Au3In4Sn2 (I-4m2)

The starting structure is that of AuIn2 (Fm-3m), with 1/3 of the In replaced by Sn in one ordered arrangement.

How was it computed?
We optimised the atoms and lattice with plane-wave r2SCAN in our DFT code, keeping the symmetry. For comparison we relaxed it with PBEsol (our DFT code) and the machine-learned potential PET-OMat-S.

Computing times, on virtual CPUs of a shared AMD EPYC server
Method | k-points | One run
r2SCAN (our DFT code) | 7×7×7 | 92 s on 2 CPUs
r2SCAN (VASP) | 7×7×7 | not given
PBEsol (our DFT code) | 7×7×7 | 1.8 min on 1 CPU
r2SCAN-L (VASP) | 7×7×7 | not given
r2SCAN+SOC (our DFT code) | 7×7×7 | 3.8 min on 2 CPUs
HSE06 (our DFT code) | 7×7×7 | 1.9 min on 12 CPUs
HSEsol (our DFT code) | 7×7×7 | 2.4 min on 12 CPUs
PET-OMat-S | n/a | under 1 s on 1 CPU
One run is the wall time to compute the 9-atom cell from scratch, at fixed geometry with those k-points, plus any analysis of its bands, orbitals and charges, which differs between methods.

The density of states is a broadened average over interpolated bands, and can be 20% or more from the value at the Fermi level itself.

Where are the atoms?
data_Au3In4Sn2
_symmetry_space_group_name_H-M 'I-4m2'
_symmetry_Int_Tables_number 119
_cell_length_a 4.671
_cell_length_b 4.671
_cell_length_c 19.947
_cell_angle_alpha 90
_cell_angle_beta 90
_cell_angle_gamma 90
loop_
_atom_site_label
_atom_site_fract_x
_atom_site_fract_y
_atom_site_fract_z
In1 0 0.5 0.0849
In2 0 0.5 0.25
In3 0.5 0 0.25
Sn1 0.5 0 0.083
Au1 0 0 0.3326
Au2 0 0 0

What does the calculation predict?
Property | r2SCAN | PBEsol | PET-OMat-S
Formation energy (eV/atom) | −0.236 | −0.231 | −0.213
Volume per atom (Å³) | 24.18 | 23.78 | 25.26
Bulk modulus (GPa) | n/a | 73 | 45
Density of states at E_F (states/eV per atom) | 0.30 | 0.32 | n/a
Shear modulus (GPa) | n/a | 21 | 15
Debye temperature from elasticity (K) | n/a | 170 | 145
Highest phonon at Γ (cm⁻¹) | n/a | 142 | 129

It has no band gap in r2SCAN. It has none in HSE06 or HSEsol either. With 9×9×9 k-points in place of 7×7×7, r2SCAN gives a density of states at E_F of 0.33 states/eV per atom.

What is known of its stability?
At 0 K, PBEsol finds no imaginary vibration at the zone centre.